Orthorhombic NbPt from first principles

NbPt was derived from NbRh (Pmma) by replacing Rh by Co, then relaxing it anew from a structure of space group Pnma, then replacing Co by Pt.

How was it computed?
Structure relaxed by PBEsol in our DFT code. Relaxed separately: the hybrid HSE06 (our DFT code), the machine-learned potential PET-OMat-S and r2SCAN (our DFT code).

Computing times, on virtual CPUs of a shared AMD EPYC server
Method | k-points | One run
PBEsol (our DFT code) | 4×8×7 | 1.8 min on 1 CPU
OFR2 (VASP) | 4×8×7 | not given
r2SCAN (our DFT code) | 4×8×7 | 57 s on 2 CPUs
HSE06 (our DFT code) | 4×8×7 | 78 s on 16 CPUs
HISS (our DFT code) | 4×8×7 | 82 s on 16 CPUs
PET-OMat-S | n/a | under 1 s on 1 CPU
One run is the wall time to compute the 16-atom cell from scratch, at fixed geometry with those k-points, plus any analysis of its bands, orbitals and charges, which differs between methods.

HSE06 tends to make a metal's bands too wide and its moments too large, so a GGA is often nearer to measurement. The density of states is a broadened average over interpolated bands, and can be 20% or more from the value at the Fermi level itself.

Where are the atoms?
data_NbPt
_symmetry_space_group_name_H-M 'Pnma'
_symmetry_Int_Tables_number 62
_cell_length_a 10.64
_cell_length_b 4.374
_cell_length_c 5.585
_cell_angle_alpha 90
_cell_angle_beta 90
_cell_angle_gamma 90
loop_
_atom_site_label
_atom_site_fract_x
_atom_site_fract_y
_atom_site_fract_z
Nb1 0.0569 0.25 0.1097
Nb2 0.176 0.75 0.3575
Pt1 0.0782 0.25 0.6148
Pt2 0.3096 0.25 0.3586

What does the calculation predict?
Property | PBEsol | HSE06 | PET-OMat-S | r2SCAN
Formation energy (eV/atom) | −0.574 | −0.679 | −0.542 | −0.618
Volume per atom (Å³) | 16.25 | 16.38 | 16.90 | 16.58
Bulk modulus (GPa) | 242 | n/a | 212 | 235
Density of states within 0.4 eV of E_F (states/eV per atom) | 0.72 | 0.49 | n/a | 0.67
Shear modulus (GPa) | 71 | n/a | 64 | 73
Debye temperature from elasticity (K) | 291 | n/a | 278 | 295
Highest phonon at Γ (cm⁻¹) | 236 | n/a | 220 | 234

It has no band gap in PBEsol, and the states at the Fermi level are mainly Nb d and Pt d. It has none in HSE06 or HISS either.

What is known of its stability?
At 0 K, PBEsol finds no imaginary vibration at the zone centre.